Relaxed structures: HfNb4N5

Hydrostatic pressure was applied to HfNb4N5. The atoms and the lattice relaxed at each pressure.

HfNb4N5 (Immm), at 5 GPa, relaxed in PBEsol (Quantum ESPRESSO):
{"group": "Immm", "cell": {"a": 3.083, "b": 4.343, "c": 15.733}, "sites": [["Hf", "2d", 0, 0.5, 0], ["N", "2a", 0, 0, 0], ["N", "4i", 0, 0, 0.207], ["N", "4i", 0, 0, 0.4036], ["Nb", "4j", 0, 0.5, 0.193], ["Nb", "4j", 0, 0.5, 0.393]]}

HfNb4N5 (Immm), at 10 GPa, relaxed in PBEsol (Quantum ESPRESSO):
{"group": "Immm", "cell": {"a": 3.069, "b": 4.325, "c": 15.643}, "sites": [["Hf", "2d", 0, 0.5, 0], ["N", "2a", 0, 0, 0], ["N", "4i", 0, 0, 0.2068], ["N", "4i", 0, 0, 0.4034], ["Nb", "4j", 0, 0.5, 0.1932], ["Nb", "4j", 0, 0.5, 0.3933]]}

HfNb4N5 (Immm), at 15 GPa, relaxed in PBEsol (Quantum ESPRESSO):
{"group": "Immm", "cell": {"a": 3.057, "b": 4.308, "c": 15.56}, "sites": [["Hf", "2d", 0, 0.5, 0], ["N", "2a", 0, 0, 0], ["N", "4i", 0, 0, 0.2067], ["N", "4i", 0, 0, 0.4033], ["Nb", "4j", 0, 0.5, 0.1934], ["Nb", "4j", 0, 0.5, 0.3935]]}
